Sc4Co4Ge7 (I4/mmm)

The starting structure is Materials Project mp-1192696.

VASP relaxed the atoms and the lattice in PBE, with PBE PAW potentials (Sc_sv, Co, Ge_d), a 520 eV cutoff, Gaussian smearing of 0.1 eV and 5×5×5 k-points along the computed cell's own vectors. The spins are collinear and spin–orbit coupling is left out, so no moment has an orbital part. An atom's moment is the part within a sphere round it, so the atoms' moments needn't add up to the cell's.

Computing times, on virtual CPUs of a shared server
Method | k-points | Work | Runs | Total CPU time
PBE (VASP) | 5×5×5 | 1 cell of 30 atoms, relaxed | 4 | 12 h
A total includes any relaxation, mostly from another method's geometry, and further runs for band edges, spin states, other properties or references, whose cells and meshes can differ.

The PBE formation energy is against the pure elements, each relaxed by the same method, and has no fitted corrections. In a test on known compounds, such values lay typically 0.05 eV per atom from measured enthalpies, and over 0.18 in one case of ten. It doesn't show whether the crystal is stable against other compounds.

The crystal is tetragonal (I4/mmm). Its 30-atom cell in POSCAR format:
Sc4Co4Ge7
1.0
0 0 -5.2378
6.6278 -6.6278 -2.6189
-6.6278 -6.6278 2.6189
Sc Co Ge
8 8 14
Direct
0.8601 0 0.7202
0.1399 0 0.2798
0.8601 0.2798 0
0.1399 0.7202 0
0.3048 0.1952 0.8048
0.6952 0.8048 0.1952
0.5 0.1952 0.1952
0.5 0.8048 0.8048
0.1018 0.5 0.2036
0.3982 0.5 0.7964
0.1018 0.7964 0.5
0.3982 0.2036 0.5
0.6018 0.7964 0.5
0.8982 0.2036 0.5
0.6018 0.5 0.2036
0.8982 0.5 0.7964
0.7068 0 0.4135
0.2932 0 0.5865
0.7068 0.5865 0
0.2932 0.4135 0
0.7092 0.2908 0.7092
0.2908 0.7092 0.2908
0 0.2908 0.2908
0 0.7092 0.7092
0.0939 0.4061 0.5939
0.9061 0.5939 0.4061
0.5 0.4061 0.4061
0.5 0.5939 0.5939
0.2493 0 0
0.7507 0 0

Spin moments in μB, in the same order of atoms:
PBE: 0.00 0.00 0.00 0.00 0.00 0.00 0.00 0.00 0.00 0.00 0.00 0.00 0.00 0.00 0.00 0.00 0.00 0.00 0.00 0.00 0.00 0.00 0.00 0.00 0.00 0.00 0.00 0.00 0.00 0.00

Property | Method and value
Net spin moment of the 30-atom cell | PBE gives 0.00 μB
Formation energy | PBE gives −0.624 eV/atom
Volume | PBE gives 15.34 Å³ per atom

In PBE the state given has no atom with a moment of 0.1 μB or more, and no gap or one of under 0.1 eV. Its spins started with sizes of 2.5 μB on Co. The crystal was first relaxed from a start with parallel spins, and two other patterns of signs were then tried at that geometry. Both ended with much the same moments as the first. An order that wasn't tried may lie lower. The relaxation kept the symmetry of the atoms and their starting spins. Any distortions of under 0.02 Å were then averaged out.